Relaxed structures: Ag2AlGaS4

One point defect at a time was put into Ag2AlGaS4: Ga vacancy; Al-on-Ga antisite. The perfect cell has 32 atoms. Its lattice was held, and the atoms relaxed.

Ag2AlGaS4 (I-4), relaxed in PBEsol (GPAW):
{"group": "I-4", "cell": {"a": 5.651, "c": 10.508}, "sites": [["Ag", "2a", 0, 0, 0], ["Ag", "2c", 0, 0.5, 0.25], ["Al", "2d", 0, 0.5, 0.75], ["Ga", "2b", 0, 0, 0.5], ["S", "8g", 0.2171, 0.2525, 0.6266]]}

A neutral Ga vacancy in Ag2AlGaS4 (I-4), 32-atom cell, spin-polarized, relaxed in r2SCAN (VASP):
{"group": "I-4", "cell": {"a": 8.114, "c": 20.723}, "sites": [["Ag", "4e", 0, 0, 0.2459], ["Ag", "4f", 0, 0.5, 0.0129], ["Ag", "8g", 0.2446, 0.2544, 0.3781], ["Al", "8g", 0.2439, 0.2533, 0.1234], ["Ga", "2b", 0, 0, 0.5], ["Ga", "2c", 0, 0.5, 0.25], ["Ga", "2d", 0, 0.5, 0.75], ["S", "8g", 0.0185, 0.228, 0.0635], ["S", "8g", 0.0193, 0.7341, 0.3116], ["S", "8g", 0.0218, 0.7283, 0.8148], ["S", "8g", 0.0235, 0.2328, 0.5623]]}

A neutral Ga vacancy in Ag2AlGaS4 (I-4), 32-atom cell, spin-polarized, relaxed in PBEsol (GPAW) (doubtful):
{"group": "I-4", "cell": {"a": 7.992, "c": 21.015}, "sites": [["Ag", "4e", 0, 0, 0.2472], ["Ag", "4f", 0, 0.5, 0.0124], ["Ag", "8g", 0.2422, 0.746, 0.1229], ["Al", "8g", 0.2421, 0.252, 0.1218], ["Ga", "2b", 0, 0, 0.5], ["Ga", "2c", 0, 0.5, 0.25], ["Ga", "2d", 0, 0.5, 0.75], ["S", "8g", 0.0144, 0.2245, 0.0609], ["S", "8g", 0.0169, 0.2389, 0.5622], ["S", "8g", 0.0175, 0.7384, 0.3126], ["S", "8g", 0.0177, 0.7337, 0.8151]]}

A neutral Al-on-Ga antisite in Ag2AlGaS4 (I-4), 32-atom cell, relaxed in r2SCAN (VASP):
{"group": "I-4", "cell": {"a": 8.114, "c": 20.723}, "sites": [["Ag", "4e", 0, 0, 0.2502], ["Ag", "4f", 0, 0.5, 0.5001], ["Ag", "8g", 0.2475, 0.7508, 0.1243], ["Al", "2a", 0, 0, 0], ["Al", "8g", 0.2496, 0.2497, 0.625], ["Ga", "2b", 0, 0, 0.5], ["Ga", "2c", 0, 0.5, 0.25], ["Ga", "2d", 0, 0.5, 0.75], ["S", "8g", 0.021, 0.2297, 0.5632], ["S", "8g", 0.0212, 0.7297, 0.3134], ["S", "8g", 0.022, 0.7299, 0.8131], ["S", "8g", 0.0242, 0.2273, 0.0622]]}

A neutral Al-on-Ga antisite in Ag2AlGaS4 (I-4), 32-atom cell, relaxed in PBEsol (GPAW):
{"group": "I-4", "cell": {"a": 7.992, "c": 21.015}, "sites": [["Ag", "4e", 0, 0, 0.2504], ["Ag", "4f", 0, 0.5, 0.5002], ["Ag", "8g", 0.247, 0.7511, 0.1242], ["Al", "2a", 0, 0, 0], ["Al", "8g", 0.2497, 0.2498, 0.6249], ["Ga", "2b", 0, 0, 0.5], ["Ga", "2c", 0, 0.5, 0.25], ["Ga", "2d", 0, 0.5, 0.75], ["S", "8g", 0.0168, 0.2346, 0.5634], ["S", "8g", 0.0168, 0.7344, 0.3137], ["S", "8g", 0.0179, 0.7351, 0.8133], ["S", "8g", 0.0204, 0.2316, 0.062]]}
